Crystal record: La4BiSb (I4mm)

The starting structure is that of La2Bi (I4/mmm), with half of the Bi replaced by Sb in one ordered arrangement.

The DFT code relaxed the cell in PBE, with the DFT code's soft PAW datasets, plane waves to 420 eV, Gaussian smearing of 0.1 eV. That geometry also served for r2SCAN. A copy was also relaxed with the machine-learned potential PET-MAD-S 1.6.

Computing times, on virtual CPUs of a shared Intel Xeon (Granite Rapids) server
Method | k-points | One run
PBE | 8×8×8 | 2 min on 1 CPU
r2SCAN | 8×8×8 | 2.2 min on 1 CPU
PET-MAD-S 1.6 | n/a | under 1 s on 1 CPU
One run is the wall time to compute the 6-atom cell from scratch, at fixed geometry with those k-points, plus any analysis of its bands, orbitals and charges, which differs between methods.

The density of states is a broadened average over interpolated bands, and can be 20% or more from the value at the Fermi level itself.

Tetragonal, I4mm (No. 107), with a = 4.690 Å, c = 18.399 Å
Sb 2a (0, 0, 0.1379)
La 4b (0, 1/2, 0.0023), 2a (0, 0, 0.3190), 2a (0, 0, 0.6767)
Bi 2a (0, 0, 0.8618)

At 0 K, PBE finds no imaginary vibration at the zone centre, though PET-MAD-S 1.6 finds it unstable, with imaginary vibration at the zone centre (down to 60i cm⁻¹).

Formation energy (eV/atom): PBE gives −0.828, PET-MAD-S 1.6 gives −0.994
Volume per atom (Å³): PBE gives 33.72, PET-MAD-S 1.6 gives 33.45
Bulk modulus (GPa): PBE gives 49
Density of states at E_F (states/eV per atom): PBE gives 1.38, r2SCAN gives 1.22
Shear modulus (GPa): PBE gives 27
Highest phonon at Γ (cm⁻¹): PBE gives 124, PET-MAD-S 1.6 gives 117

It has no band gap in PBE, and the states at the Fermi level are mainly La d.